Relaxed structures: AuAl2

Hydrostatic pressure was applied to AuAl2. The atoms and the lattice relaxed at each pressure.

AuAl2 (Fm-3m), at 1.5 GPa, relaxed in PBEsol (VASP):
{"group": "Fm-3m", "cell": {"a": 5.976}, "sites": [["Al", "8c", 0.25, 0.25, 0.25], ["Au", "4a", 0, 0, 0]]}

AuAl2 (Fm-3m), at 1.5 GPa, relaxed in PBE (ABINIT):
{"group": "Fm-3m", "cell": {"a": 6.032}, "sites": [["Al", "8c", 0.25, 0.25, 0.25], ["Au", "4a", 0, 0, 0]]}

AuAl2 (Fm-3m), at 1.5 GPa, relaxed in rSCAN (GPAW):
{"group": "Fm-3m", "cell": {"a": 5.994}, "sites": [["Al", "8c", 0.25, 0.25, 0.25], ["Au", "4a", 0, 0, 0]]}

AuAl2 (Fm-3m), at 3 GPa, relaxed in PBEsol (VASP):
{"group": "Fm-3m", "cell": {"a": 5.952}, "sites": [["Al", "8c", 0.25, 0.25, 0.25], ["Au", "4a", 0, 0, 0]]}

AuAl2 (Fm-3m), at 3 GPa, relaxed in PBE (ABINIT):
{"group": "Fm-3m", "cell": {"a": 6.006}, "sites": [["Al", "8c", 0.25, 0.25, 0.25], ["Au", "4a", 0, 0, 0]]}

AuAl2 (Fm-3m), at 3 GPa, relaxed in rSCAN (GPAW):
{"group": "Fm-3m", "cell": {"a": 5.97}, "sites": [["Al", "8c", 0.25, 0.25, 0.25], ["Au", "4a", 0, 0, 0]]}

AuAl2 (Fm-3m), at 6 GPa, relaxed in PBEsol (VASP):
{"group": "Fm-3m", "cell": {"a": 5.909}, "sites": [["Al", "8c", 0.25, 0.25, 0.25], ["Au", "4a", 0, 0, 0]]}

AuAl2 (Fm-3m), at 6 GPa, relaxed in PBE (ABINIT):
{"group": "Fm-3m", "cell": {"a": 5.959}, "sites": [["Al", "8c", 0.25, 0.25, 0.25], ["Au", "4a", 0, 0, 0]]}

AuAl2 (Fm-3m), at 6 GPa, relaxed in rSCAN (GPAW):
{"group": "Fm-3m", "cell": {"a": 5.927}, "sites": [["Al", "8c", 0.25, 0.25, 0.25], ["Au", "4a", 0, 0, 0]]}
